Sr2Au3ZnGa4 (P-4m2)

The starting structure is a calculated one from the Alexandria database (agm004532304).

The geometry is from PBEsol (our DFT code, 420 eV cutoff) under symmetry constraints. Values from the hybrid HSE06 (our DFT code), the machine-learned potential PET-OMat-S and r2SCAN (our DFT code) follow a separate relaxation.

Computing times, on virtual CPUs of a shared AMD EPYC server
Method | k-points | One run
PBEsol (our DFT code) | 8×8×3 | 54 s on 1 CPU
MVS (VASP) | 8×8×3 | not given
r2SCAN (our DFT code) | 8×8×3 | 57 s on 1 CPU
HSE06 (our DFT code) | 8×8×3 | 77 s on 8 CPUs
PET-OMat-S | n/a | under 1 s on 1 CPU
One run is the wall time to compute the 10-atom cell from scratch, at fixed geometry with those k-points, plus any analysis of its bands, orbitals and charges, which differs between methods.

PBEsol: This metal's shear constants change too much with the k-mesh or smearing to give. HSE06 tends to make a metal's bands too wide and its moments too large, so a GGA is often nearer to measurement. The density of states is a broadened average over interpolated bands, and can be 20% or more from the value at the Fermi level itself.

data_Sr2Au3ZnGa4
_symmetry_space_group_name_H-M 'P-4m2'
_symmetry_Int_Tables_number 115
_cell_length_a 4.419
_cell_length_b 4.419
_cell_length_c 10.563
_cell_angle_alpha 90
_cell_angle_beta 90
_cell_angle_gamma 90
loop_
_atom_site_label
_atom_site_fract_x
_atom_site_fract_y
_atom_site_fract_z
Zn1 0.5 0.5 0
Ga1 0.5 0.5 0.5
Ga2 0 0 0.5
Ga3 0.5 0 0.1282
Sr1 0 0.5 0.2488
Au1 0 0 0
Au2 0.5 0 0.3693

Property | Method and value
Formation energy (eV/atom) | PBEsol gives −0.561, HSE06 gives −0.541, PET-OMat-S gives −0.538, r2SCAN gives −0.592
Volume per atom (Å³) | PBEsol gives 20.62, HSE06 gives 21.42, PET-OMat-S gives 21.90, r2SCAN gives 21.07
Bulk modulus (GPa) | PBEsol gives 76, PET-OMat-S gives 58, r2SCAN gives 74
Density of states at E_F (states/eV per atom) | PBEsol gives 0.44, HSE06 gives 0.38, r2SCAN gives 0.42
Highest phonon at Γ (cm⁻¹) | PBEsol gives 190, PET-OMat-S gives 166, r2SCAN gives 181

It has no band gap in PBEsol. It has none in HSE06 either.

At 0 K, PBEsol finds no imaginary vibration at the zone centre.